Crystal record: Ba2PbRu3O9 (R-3m)

This crystal was built from BaRuO3 (R-3m) by replacing 33.3% of the Ba by Sr in an ordered pattern, then replacing Sr by Pb.

Method
r2SCAN: meta-GGA DFT (VASP), gave the structure
PBEsol: plane-wave DFT (VASP), relaxed for itself
SevenNet-l3i5: machine-learned potential, relaxed for itself

Computing times, on virtual CPUs of a shared Intel Xeon server
Method | k-points | One run
r2SCAN (VASP) | 7×7×7 | not given
r2SCAN (GPAW) | 7×7×7 | 21 min on 8 CPUs
PBEsol (VASP) | 7×7×7 | not given
v2-sregTM (VASP) | 7×7×7 | not given
SevenNet-l3i5 | n/a | under 1 s on 1 CPU
One run is the wall time to compute the 15-atom cell from scratch, at fixed geometry with those k-points, plus any analysis of its bands, orbitals and charges, which differs between methods.

A machine-learned potential finds that this structure, once disturbed, distorts and gains at least 15 meV per atom.

Properties
Property | r2SCAN | PBEsol | SevenNet-l3i5
Formation energy (eV/atom) | −1.734 | −1.634 | −1.485
Volume per atom (Å³) | 13.53 | 13.23 | 14.07
Bulk modulus (GPa) | n/a | n/a | 111

It has no band gap in r2SCAN. PBEsol+DMFT in the program w2dynamics has no result, as it moved more charge than its fixed density allows.

Stability
At 0 K, SevenNet-l3i5 finds it unstable, with imaginary vibration at the zone centre (down to 126i cm⁻¹).

Structure
The crystal is trigonal (R-3m). Its primitive cell in POSCAR format:
Ba2PbRu3O9
1.0
-2.854 4.9433 0
2.854 4.9433 0
-2.854 -1.6478 -7.1914
O Ru Pb Ba
9 3 1 2
Direct
0.5 0.5 0
0.5 0 0
0 0.5 0
0.2444 0.0393 0.3229
0.7556 0.9607 0.6771
0.7163 0.0393 0.3229
0.2837 0.9607 0.6771
0.7163 0.5673 0.3229
0.2837 0.4327 0.6771
0.5 0 0.5
0.3832 0.2336 0.8504
0.6168 0.7664 0.1496
0 0 0
0.2193 0.5614 0.342
0.7807 0.4386 0.658